Relaxed structures: BaGaAl

Films of BaGaAl with (100) faces were cut to different thicknesses. Each has the bulk's composition, and bare surfaces. Indices refer to the conventional cell of the ordered crystal (P4/nmm). The in-plane lattice was held at the bulk's, and all atoms relaxed.

The (100) surface of BaGaAl (P4/nmm), 4.4 Å film, relaxed in r2SCAN:
6
Lattice="4.4788 0 0 0 8.3562 0 0 0 15.2218" pbc="T T F"
Ba 2.239 2.775 6.232
Al 0 8.264 6.677
Ga 2.239 6.553 6.82
Ga 0 1.803 8.402
Al 2.239 0.092 8.545
Ba 0 5.581 8.989

The (100) surface of BaGaAl (P4/nmm), 4.4 Å film, relaxed in PBEsol:
6
Lattice="4.4437 0 0 0 8.1249 0 0 0 15.2218" pbc="T T F"
Ba 2.222 2.693 6.246
Al 0 8.036 6.665
Ga 2.222 6.336 6.807
Ga 0 1.789 8.415
Al 2.222 0.089 8.557
Ba 0 5.431 8.976

The (100) surface of BaGaAl (P4/nmm), 6.7 Å film, relaxed in r2SCAN:
9
Lattice="4.4788 0 0 0 8.3562 0 0 0 17.4437" pbc="T T F"
Ba 2.239 2.536 6.252
Ga 2.239 6.958 6.494
Al 0 8.305 6.541
Al 2.239 0.041 8.722
Ga 0 1.617 8.722
Ba 0 5.62 8.722
Ga 2.239 6.958 10.949
Al 0 8.305 10.902
Ba 2.239 2.536 11.192

The (100) surface of BaGaAl (P4/nmm), 6.7 Å film, relaxed in PBEsol:
9
Lattice="4.4437 0 0 0 8.1249 0 0 0 17.4437" pbc="T T F"
Ba 2.222 2.509 6.281
Ga 2.222 6.712 6.502
Al 0 8.081 6.533
Al 2.222 0.036 8.722
Ga 0 1.592 8.722
Ba 0 5.455 8.722
Ga 2.222 6.712 10.942
Al 0 8.081 10.911
Ba 2.222 2.509 11.162

The (100) surface of BaGaAl (P4/nmm), 8.9 Å film, relaxed in r2SCAN:
12
Lattice="4.4788 0 0 0 8.3562 0 0 0 19.6655" pbc="T T F"
Ba 2.239 2.421 6.257
Ga 2.239 6.712 6.555
Al 0 8.17 6.671
Ga 0 1.598 8.673
Ba 0 5.488 8.733
Al 2.239 8.318 8.75
Al 0 0.038 10.915
Ba 2.239 2.868 10.933
Ga 2.239 6.759 10.992
Al 2.239 0.186 12.995
Ga 0 1.644 13.111
Ba 0 5.935 13.409

The (100) surface of BaGaAl (P4/nmm), 8.9 Å film, relaxed in PBEsol:
12
Lattice="4.4437 0 0 0 8.1249 0 0 0 19.6655" pbc="T T F"
Ba 2.222 2.393 6.288
Ga 2.222 6.45 6.568
Al 0 7.926 6.663
Ga 0 1.575 8.665
Ba 0 5.325 8.768
Al 2.222 8.081 8.751
Al 0 0.043 10.915
Ba 2.222 2.8 10.898
Ga 2.222 6.549 11.001
Al 2.222 0.199 13.002
Ga 0 1.674 13.098
Ba 0 5.732 13.377

The (100) surface of BaGaAl (P4/nmm), 11.1 Å film, relaxed in r2SCAN:
15
Lattice="4.4788 0 0 0 8.3562 0 0 0 21.8873" pbc="T T F"
Ba 2.239 2.504 6.23
Ga 2.239 6.791 6.563
Al 0 8.253 6.668
Al 2.239 0.065 8.7
Ga 0 1.719 8.65
Ba 0 5.569 8.714
Al 0 0.114 10.944
Ba 2.239 2.746 10.944
Ga 2.239 6.925 10.944
Al 2.239 0.065 13.187
Ga 0 1.719 13.237
Ba 0 5.569 13.173
Al 0 8.253 15.219
Ga 2.239 6.791 15.324
Ba 2.239 2.504 15.658

The (100) surface of BaGaAl (P4/nmm), 11.1 Å film, relaxed in PBEsol:
15
Lattice="4.4437 0 0 0 8.1249 0 0 0 21.8873" pbc="T T F"
Ba 2.222 2.481 6.277
Ga 2.222 6.543 6.584
Al 0 8.022 6.683
Al 2.222 0.062 8.716
Ga 0 1.7 8.666
Ba 0 5.411 8.746
Al 0 0.104 10.944
Ba 2.222 2.711 10.944
Ga 2.222 6.685 10.944
Ba 0 5.411 13.141
Al 2.222 0.062 13.172
Ga 0 1.7 13.221
Al 0 8.022 15.204
Ga 2.222 6.543 15.304
Ba 2.222 2.481 15.61
